Relaxed structures: Cu2MnSiS4

In Cu2MnSiS4, one S atom in 16 (site 2 of 3) was replaced by Sb or Te. All runs used one cell of 32 atoms, in which the atoms and the lattice relaxed.

Cu2MnSiS4 (Pmn21), spin-polarized, relaxed in r2SCAN:
{"group": "Pmn2_1", "cell": {"a": 7.491, "b": 6.38, "c": 6.16}, "sites": [["Cu", "4b", 0.2485, 0.1763, 0.9994], ["Mn", "2a", 0, 0.3439, 0.4907], ["S", "2a", 0, 0.3568, 0.8833], ["S", "2a", 0, 0.6904, 0.3383], ["S", "4b", 0.2312, 0.8363, 0.869], ["Si", "2a", 0, 0.6761, 0.9903]]}

Cu2MnSiS4 (Pmn21), spin-polarized, relaxed in PBEsol:
{"group": "Pmn2_1", "cell": {"a": 7.401, "b": 6.301, "c": 6.102}, "sites": [["Cu", "4b", 0.2488, 0.1769, 0], ["Mn", "2a", 0, 0.3442, 0.4914], ["S", "2a", 0, 0.3517, 0.8785], ["S", "2a", 0, 0.6877, 0.3422], ["S", "4b", 0.2355, 0.8373, 0.8689], ["Si", "2a", 0, 0.6748, 0.9896]]}

Cu2MnSiS4 (Pmn21), spin-polarized, relaxed in r2SCAN+rVV10:
{"group": "Pmn2_1", "cell": {"a": 7.461, "b": 6.347, "c": 6.141}, "sites": [["Cu", "4b", 0.2485, 0.1767, 0.9998], ["Mn", "2a", 0, 0.3436, 0.4908], ["S", "2a", 0, 0.3559, 0.8827], ["S", "2a", 0, 0.6906, 0.3387], ["S", "4b", 0.2317, 0.8369, 0.8687], ["Si", "2a", 0, 0.6762, 0.9902]]}

Cu2MnSiS4 (Pmn21), spin-polarized, relaxed in PBE0-1/3:
{"group": "Pmn2_1", "cell": {"a": 7.556, "b": 6.46, "c": 6.198}, "sites": [["Cu", "4b", 0.2477, 0.177, 0.9988], ["Mn", "2a", 0, 0.3456, 0.4887], ["S", "2a", 0, 0.3637, 0.8851], ["S", "2a", 0, 0.6914, 0.334], ["S", "4b", 0.2279, 0.8345, 0.8718], ["Si", "2a", 0, 0.6771, 0.9905]]}

Sb substituting for S (site 2 of 3) in Cu2MnSiS4 (Pmn21), 1 in 16, spin-polarized, relaxed in r2SCAN:
32
Lattice="0 6.3998 6.2747 0 -6.3407 6.2128 7.5561 0.0295 6.2438" pbc="T T T"
Cu 2.092 1.094 3.021
Mn 0 -2.117 3.261
S 2.08 -1.009 3.943
Sb 0 2.096 3.913
Cu 1.906 -1.057 6.243
Si 0 -4.295 6.267
Cu 5.681 -1.143 6.284
Mn 3.739 2.21 6.314
Si 0 2.128 6.41
S 0 -2.222 6.853
S 1.774 -5.31 6.957
S 5.782 1.06 6.988
S 0 4.163 7.124
S 1.745 1.071 7.15
S 3.764 -1.956 7.273
Mn 0 -1.768 9.216
Cu 5.464 1.124 9.265
Si 3.782 -2.056 9.422
Cu 1.856 1.085 9.423
Si 3.774 4.315 9.452
S 3.86 -4.082 10.096
S 3.696 2.289 10.127
S 2.047 -1.058 10.236
S 5.476 -0.98 10.187
S 5.509 5.312 10.267
S 0 2.024 10.396
Cu 1.875 -1.113 12.528
Cu 5.651 -1.027 12.487
Mn 3.817 2.24 12.558
S 5.811 1.1 13.394
S 3.792 -1.926 13.517
Cu 5.7 1.115 15.667

Sb substituting for S (site 2 of 3) in Cu2MnSiS4 (Pmn21), 1 in 16, spin-polarized, relaxed in PBEsol:
32
Lattice="0 6.3182 6.2188 0 -6.2432 6.1404 7.4574 0.0375 6.1796" pbc="T T T"
Cu 2.079 1.085 2.976
Mn 0 -2.078 3.227
Sb 0 2.164 3.812
S 2.015 -0.979 3.909
Si 0 -4.223 6.21
Cu 5.599 -1.128 6.224
Cu 1.873 -1.037 6.18
Mn 3.692 2.191 6.247
Si 0 2.136 6.32
S 0 -2.156 6.829
S 1.789 -5.236 6.879
S 5.669 1.044 6.918
S 1.746 1.069 7.063
S 0 4.153 7.091
S 3.709 -1.936 7.176
Mn 0 -1.645 9.12
Cu 5.378 1.123 9.156
Si 3.747 -2.036 9.33
Cu 1.8 1.046 9.315
Si 3.71 4.245 9.369
S 3.83 -4.063 10.016
S 1.995 -1.051 10.147
S 5.442 -0.941 10.089
S 3.628 2.218 10.055
S 5.462 5.23 10.186
S 0 2.033 10.276
Cu 1.858 -1.09 12.404
Cu 5.584 -1 12.36
Mn 3.766 2.229 12.427
S 5.711 1.107 13.243
S 3.749 -1.899 13.356
Cu 5.657 1.084 15.494

Sb substituting for S (site 2 of 3) in Cu2MnSiS4 (Pmn21), 1 in 16, spin-polarized, relaxed in r2SCAN+rVV10:
32
Lattice="0 6.3659 6.2579 0 -6.3011 6.19 7.5276 0.0324 6.2239" pbc="T T T"
Cu 2.087 1.096 3.008
Mn 0 -2.097 3.255
S 2.068 -0.995 3.933
Sb 0 2.102 3.892
Si 0 -4.271 6.247
Cu 1.898 -1.05 6.219
Cu 5.658 -1.139 6.264
Mn 3.724 2.198 6.293
Si 0 2.124 6.386
S 0 -2.201 6.831
S 1.772 -5.28 6.935
S 5.755 1.053 6.969
S 1.74 1.065 7.128
S 0 4.15 7.11
S 3.747 -1.94 7.248
Mn 0 -1.725 9.179
Cu 5.441 1.128 9.232
Si 3.771 -2.042 9.392
Cu 1.841 1.075 9.39
Si 3.757 4.291 9.426
S 3.854 -4.064 10.065
S 3.674 2.269 10.099
S 2.038 -1.052 10.212
S 5.459 -0.963 10.156
S 5.49 5.282 10.246
S 0 2.017 10.362
Cu 5.629 -1.018 12.443
Cu 1.869 -1.107 12.488
Mn 3.804 2.23 12.517
S 5.788 1.098 13.352
S 3.78 -1.908 13.472
Cu 5.687 1.107 15.614

Sb substituting for S (site 2 of 3) in Cu2MnSiS4 (Pmn21), 1 in 16, spin-polarized, relaxed in HSE06:
32
Lattice="0 6.4622 6.3189 0 -6.4091 6.2632 7.6158 0.0266 6.291" pbc="T T T"
Cu 2.119 1.147 3.065
Mn 0 -2.163 3.296
S 2.108 -1.013 3.948
Sb 0 2.103 3.974
Si 0 -4.359 6.317
Cu 5.732 -1.162 6.343
Cu 1.923 -1.077 6.277
Mn 3.77 2.234 6.368
Si 0 2.132 6.473
S 0 -2.286 6.879
S 1.768 -5.359 7.013
S 5.848 1.077 7.041
S 1.741 1.077 7.196
S 0 4.161 7.171
S 3.792 -1.981 7.35
Mn 0 -1.781 9.245
Cu 5.497 1.173 9.356
Si 3.819 -2.075 9.493
Cu 1.866 1.085 9.49
Si 3.797 4.361 9.521
S 3.925 -4.086 10.175
S 5.507 -0.987 10.239
S 3.691 2.35 10.203
S 2.073 -1.098 10.3
S 5.543 5.338 10.328
S 0 2.03 10.498
Cu 1.884 -1.136 12.634
Cu 5.693 -1.05 12.568
Mn 3.846 2.26 12.659
S 5.875 1.103 13.487
S 3.823 -1.954 13.641
Cu 5.75 1.112 15.781

Te substituting for S (site 2 of 3) in Cu2MnSiS4 (Pmn21), 1 in 16, spin-polarized, relaxed in r2SCAN:
32
Lattice="0 6.4296 6.2501 0 -6.385 6.2037 7.5583 0.0223 6.2269" pbc="T T T"
Cu 2.115 1.055 2.994
Mn 0 -2.154 3.252
S 2.076 -1.047 3.93
Te 0 2.039 3.975
Cu 5.685 -1.154 6.25
Cu 1.908 -1.078 6.227
Si 0 -4.319 6.256
Mn 3.755 2.227 6.301
Si 0 2.119 6.441
S 0 -2.247 6.842
S 1.765 -5.35 6.949
S 5.794 1.057 6.973
S 1.753 1.067 7.119
S 0 4.168 7.078
S 3.77 -1.971 7.249
Mn 0 -1.845 9.225
Cu 5.444 1.077 9.221
Si 3.771 -2.066 9.402
Cu 1.886 1.136 9.391
Si 3.787 4.341 9.425
S 3.822 -4.097 10.075
S 3.736 2.311 10.098
S 2.062 -1.021 10.191
S 5.482 -1.025 10.157
S 5.496 5.386 10.214
S 0 2.02 10.36
Cu 1.873 -1.132 12.477
Cu 5.65 -1.056 12.454
Mn 3.803 2.249 12.528
S 5.806 1.089 13.345
S 3.788 -1.949 13.476
Cu 5.672 1.159 15.618

Te substituting for S (site 2 of 3) in Cu2MnSiS4 (Pmn21), 1 in 16, spin-polarized, relaxed in PBEsol:
32
Lattice="0 6.3576 6.1889 0 -6.3072 6.1365 7.464 0.0252 6.1627" pbc="T T T"
Cu 2.096 1.041 2.959
Mn 0 -2.13 3.211
S 2.015 -1.026 3.893
Te 0 2.06 3.9
Si 0 -4.262 6.195
Cu 1.882 -1.066 6.163
Cu 5.612 -1.148 6.185
Mn 3.709 2.206 6.241
Si 0 2.106 6.368
S 0 -2.19 6.797
S 1.776 -5.296 6.873
S 5.688 1.036 6.899
S 1.762 1.052 7.04
S 0 4.151 7.032
S 3.722 -1.961 7.151
Mn 0 -1.778 9.118
Cu 5.368 1.066 9.122
Si 3.728 -2.047 9.31
Cu 1.856 1.125 9.287
Si 3.736 4.285 9.336
S 3.779 -4.076 10.002
S 3.685 2.257 10.029
S 2.011 -1 10.093
S 5.449 -1.001 10.056
S 5.453 5.332 10.119
S 0 2.02 10.231
Cu 1.852 -1.122 12.347
Cu 5.582 -1.041 12.326
Mn 3.755 2.231 12.403
S 5.702 1.077 13.202
S 3.742 -1.936 13.313
Cu 5.608 1.15 15.45

Te substituting for S (site 2 of 3) in Cu2MnSiS4 (Pmn21), 1 in 16, spin-polarized, relaxed in r2SCAN+rVV10:
32
Lattice="0 6.3993 6.2328 0 -6.3494 6.1808 7.5288 0.025 6.2068" pbc="T T T"
Cu 2.11 1.054 2.98
Mn 0 -2.137 3.243
S 2.064 -1.035 3.919
Te 0 2.036 3.956
Si 0 -4.296 6.234
Cu 5.663 -1.152 6.228
Cu 1.901 -1.071 6.204
Mn 3.74 2.216 6.284
Si 0 2.113 6.417
S 0 -2.228 6.819
S 1.762 -5.325 6.925
S 5.767 1.049 6.951
S 1.748 1.06 7.097
S 0 4.155 7.062
S 3.754 -1.957 7.224
Mn 0 -1.815 9.191
Cu 5.419 1.079 9.186
Si 3.757 -2.052 9.373
Cu 1.878 1.135 9.358
Si 3.772 4.322 9.399
S 3.809 -4.078 10.046
S 5.465 -1.01 10.126
S 3.72 2.296 10.072
S 2.052 -1.01 10.163
S 5.477 5.365 10.189
S 0 2.012 10.324
Cu 1.866 -1.127 12.435
Cu 5.628 -1.046 12.411
Mn 3.789 2.241 12.491
S 5.781 1.085 13.303
S 3.775 -1.932 13.431
Cu 5.651 1.16 15.565

Te substituting for S (site 2 of 3) in Cu2MnSiS4 (Pmn21), 1 in 16, spin-polarized, relaxed in PBE0-1/3:
32
Lattice="0 6.5049 6.2894 0 -6.4685 6.2518 7.6171 0.0182 6.2706" pbc="T T T"
Cu 2.131 1.072 3.013
Mn 0 -2.19 3.285
S 2.118 -1.072 3.94
Te 0 2.009 4.04
Si 0 -4.376 6.298
Cu 5.739 -1.175 6.293
Cu 1.923 -1.095 6.27
Mn 3.783 2.262 6.352
Si 0 2.13 6.489
S 0 -2.319 6.882
S 1.751 -5.402 6.984
S 5.866 1.085 7.003
S 0 4.165 7.116
S 1.743 1.09 7.163
S 3.8 -1.995 7.33
Mn 0 -1.949 9.308
Cu 5.486 1.091 9.283
Si 3.796 -2.089 9.467
Cu 1.916 1.162 9.469
Si 3.821 4.398 9.486
S 3.841 -4.105 10.139
S 2.093 -1.052 10.237
S 5.499 -1.054 10.211
S 3.776 2.382 10.158
S 5.524 5.435 10.256
S 0 2.039 10.457
Cu 5.695 -1.077 12.541
Cu 1.878 -1.157 12.563
Mn 3.834 2.28 12.623
S 5.875 1.108 13.433
S 3.817 -1.977 13.6
Cu 5.701 1.18 15.74

Te substituting for S (site 2 of 3) in Cu2MnSiS4 (Pmn21), 1 in 16, spin-polarized, relaxed in HSE06:
32
Lattice="0 6.5013 6.2899 0 -6.4637 6.2508 7.6143 0.0188 6.2704" pbc="T T T"
Cu 2.131 1.071 3.012
Mn 0 -2.189 3.282
S 2.109 -1.069 3.943
Te 0 2.02 4.03
Si 0 -4.371 6.3
Cu 5.734 -1.174 6.293
Cu 1.922 -1.094 6.271
Mn 3.782 2.261 6.351
Si 0 2.132 6.487
S 0 -2.307 6.887
S 1.758 -5.402 6.986
S 5.856 1.081 7.005
S 0 4.175 7.12
S 1.749 1.087 7.162
S 3.798 -1.996 7.322
Mn 0 -1.935 9.306
Cu 5.484 1.089 9.283
Si 3.796 -2.089 9.467
Cu 1.912 1.159 9.466
Si 3.818 4.393 9.487
S 3.842 -4.113 10.143
S 2.087 -1.048 10.241
S 5.505 -1.05 10.213
S 3.773 2.37 10.162
S 5.528 5.435 10.26
S 0 2.041 10.45
Cu 5.693 -1.075 12.541
Cu 1.88 -1.155 12.563
Mn 3.832 2.28 12.622
S 5.865 1.106 13.433
S 3.816 -1.978 13.592
Cu 5.702 1.177 15.736
